Relaxed structures: La5Ag4Cd

Biaxial strain was applied to La5Ag4Cd in the (001) plane. Positive strain is tensile. The atoms and the rest of the lattice relaxed, so that the only stress is the imposed one.

La5Ag4Cd (P4/mmm), -1% biaxial strain in the (001) plane, relaxed in r2SCAN (VASP):
{"group": "P4/mmm", "cell": {"a": 3.787, "c": 19.557}, "sites": [["Ag", "2h", 0.5, 0.5, 0.098], ["Ag", "2h", 0.5, 0.5, 0.2958], ["Cd", "1d", 0.5, 0.5, 0.5], ["La", "1a", 0, 0, 0], ["La", "2g", 0, 0, 0.1974], ["La", "2g", 0, 0, 0.394]]}

La5Ag4Cd (P4/mmm), -1% biaxial strain in the (001) plane, relaxed in PBEsol (VASP):
{"group": "P4/mmm", "cell": {"a": 3.72, "c": 19.323}, "sites": [["Ag", "2h", 0.5, 0.5, 0.098], ["Ag", "2h", 0.5, 0.5, 0.2954], ["Cd", "1d", 0.5, 0.5, 0.5], ["La", "1a", 0, 0, 0], ["La", "2g", 0, 0, 0.1973], ["La", "2g", 0, 0, 0.3936]]}

La5Ag4Cd (P4/mmm), +1% biaxial strain in the (001) plane, relaxed in r2SCAN (VASP):
{"group": "P4/mmm", "cell": {"a": 3.863, "c": 19.079}, "sites": [["Ag", "2h", 0.5, 0.5, 0.0977], ["Ag", "2h", 0.5, 0.5, 0.2969], ["Cd", "1d", 0.5, 0.5, 0.5], ["La", "1a", 0, 0, 0], ["La", "2g", 0, 0, 0.1978], ["La", "2g", 0, 0, 0.3944]]}

La5Ag4Cd (P4/mmm), +1% biaxial strain in the (001) plane, relaxed in PBEsol (VASP):
{"group": "P4/mmm", "cell": {"a": 3.795, "c": 18.727}, "sites": [["Ag", "2h", 0.5, 0.5, 0.098], ["Ag", "2h", 0.5, 0.5, 0.296], ["Cd", "1d", 0.5, 0.5, 0.5], ["La", "1a", 0, 0, 0], ["La", "2g", 0, 0, 0.1975], ["La", "2g", 0, 0, 0.394]]}

La5Ag4Cd (P4/mmm), +2% biaxial strain in the (001) plane, relaxed in r2SCAN (VASP):
{"group": "P4/mmm", "cell": {"a": 3.901, "c": 18.831}, "sites": [["Ag", "2h", 0.5, 0.5, 0.0977], ["Ag", "2h", 0.5, 0.5, 0.2972], ["Cd", "1d", 0.5, 0.5, 0.5], ["La", "1a", 0, 0, 0], ["La", "2g", 0, 0, 0.1978], ["La", "2g", 0, 0, 0.3943]]}

La5Ag4Cd (P4/mmm), +2% biaxial strain in the (001) plane, relaxed in PBEsol (VASP):
{"group": "P4/mmm", "cell": {"a": 3.832, "c": 18.392}, "sites": [["Ag", "2h", 0.5, 0.5, 0.0981], ["Ag", "2h", 0.5, 0.5, 0.2962], ["Cd", "1d", 0.5, 0.5, 0.5], ["La", "1a", 0, 0, 0], ["La", "2g", 0, 0, 0.1975], ["La", "2g", 0, 0, 0.394]]}

La5Ag4Cd (P4/mmm), +2% biaxial strain in the (001) plane, other dimensions held, relaxed in r2SCAN (VASP):
{"group": "P4/mmm", "cell": {"a": 3.901, "c": 19.313}, "sites": [["Ag", "2h", 0.5, 0.5, 0.0976], ["Ag", "2h", 0.5, 0.5, 0.2969], ["Cd", "1d", 0.5, 0.5, 0.5], ["La", "1a", 0, 0, 0], ["La", "2g", 0, 0, 0.1977], ["La", "2g", 0, 0, 0.3944]]}

La5Ag4Cd (P4/mmm), +2% biaxial strain in the (001) plane, other dimensions held, relaxed in PBEsol (VASP):
{"group": "P4/mmm", "cell": {"a": 3.832, "c": 19.027}, "sites": [["Ag", "2h", 0.5, 0.5, 0.0979], ["Ag", "2h", 0.5, 0.5, 0.2959], ["Cd", "1d", 0.5, 0.5, 0.5], ["La", "1a", 0, 0, 0], ["La", "2g", 0, 0, 0.1975], ["La", "2g", 0, 0, 0.394]]}
